Relaxed structures: SiTe

A uniaxial stress strained SiTe along [001]. Positive strain is tensile. The atoms and the rest of the lattice relaxed, so that the only stress is the imposed one.

SiTe (Cmc21), relaxed in rev-vdW-DF2 (Quantum ESPRESSO) (doubtful: two programs disagree under rev-vdW-DF2):
{"group": "Cmc2_1", "cell": {"a": 3.876, "b": 14.421, "c": 4.08}, "sites": [["Si", "4a", 0, 0.0424, 0.9911], ["Te", "4a", 0, 0.3472, 0.6183]]}

SiTe (Cmc21), -0.75% uniaxial strain along [001], relaxed in r2SCAN+rVV10 (VASP) (doubtful: two programs disagree under rev-vdW-DF2):
{"group": "Cmc2_1", "cell": {"a": 3.842, "b": 14.741, "c": 4.035}, "sites": [["Si", "4a", 0, 0.0416, 0.001], ["Te", "4a", 0, 0.3498, 0.6084]]}

SiTe (Cmc21), -0.75% uniaxial strain along [001], relaxed in rev-vdW-DF2 (Quantum ESPRESSO) (doubtful: two programs disagree under rev-vdW-DF2):
{"group": "Cmc2_1", "cell": {"a": 3.876, "b": 14.446, "c": 4.05}, "sites": [["Si", "4a", 0, 0.0427, 0.9898], ["Te", "4a", 0, 0.3473, 0.6196]]}

SiTe (Cmc21), +0.75% uniaxial strain along [001], relaxed in r2SCAN+rVV10 (VASP) (doubtful: two programs disagree under rev-vdW-DF2):
{"group": "Cmc2_1", "cell": {"a": 3.842, "b": 14.691, "c": 4.096}, "sites": [["Si", "4a", 0, 0.041, 0.0034], ["Te", "4a", 0, 0.3496, 0.606]]}

SiTe (Cmc21), +0.75% uniaxial strain along [001], relaxed in rev-vdW-DF2 (Quantum ESPRESSO) (doubtful: two programs disagree under rev-vdW-DF2):
{"group": "Cmc2_1", "cell": {"a": 3.876, "b": 14.394, "c": 4.111}, "sites": [["Si", "4a", 0, 0.0421, 0.9923], ["Te", "4a", 0, 0.3471, 0.6171]]}

SiTe (Cmc21), +1.5% uniaxial strain along [001], relaxed in r2SCAN+rVV10 (VASP) (doubtful: two programs disagree under rev-vdW-DF2):
{"group": "Cmc2_1", "cell": {"a": 3.842, "b": 14.666, "c": 4.126}, "sites": [["Si", "4a", 0, 0.0407, 0.0045], ["Te", "4a", 0, 0.3495, 0.6049]]}

SiTe (Cmc21), +1.5% uniaxial strain along [001], relaxed in rev-vdW-DF2 (Quantum ESPRESSO) (doubtful: two programs disagree under rev-vdW-DF2):
{"group": "Cmc2_1", "cell": {"a": 3.876, "b": 14.367, "c": 4.141}, "sites": [["Si", "4a", 0, 0.0417, 0.9935], ["Te", "4a", 0, 0.347, 0.6159]]}

SiTe (Cmc21), +1.5% uniaxial strain along [001], other dimensions held, relaxed in r2SCAN+rVV10 (VASP) (doubtful: two programs disagree under rev-vdW-DF2):
{"group": "Cmc2_1", "cell": {"a": 3.842, "b": 14.717, "c": 4.126}, "sites": [["Si", "4a", 0, 0.0406, 0.0049], ["Te", "4a", 0, 0.3499, 0.6045]]}

SiTe (Cmc21), +1.5% uniaxial strain along [001], other dimensions held, relaxed in rev-vdW-DF2 (Quantum ESPRESSO) (doubtful: two programs disagree under rev-vdW-DF2):
{"group": "Cmc2_1", "cell": {"a": 3.876, "b": 14.421, "c": 4.141}, "sites": [["Si", "4a", 0, 0.0416, 0.9942], ["Te", "4a", 0, 0.3474, 0.6152]]}
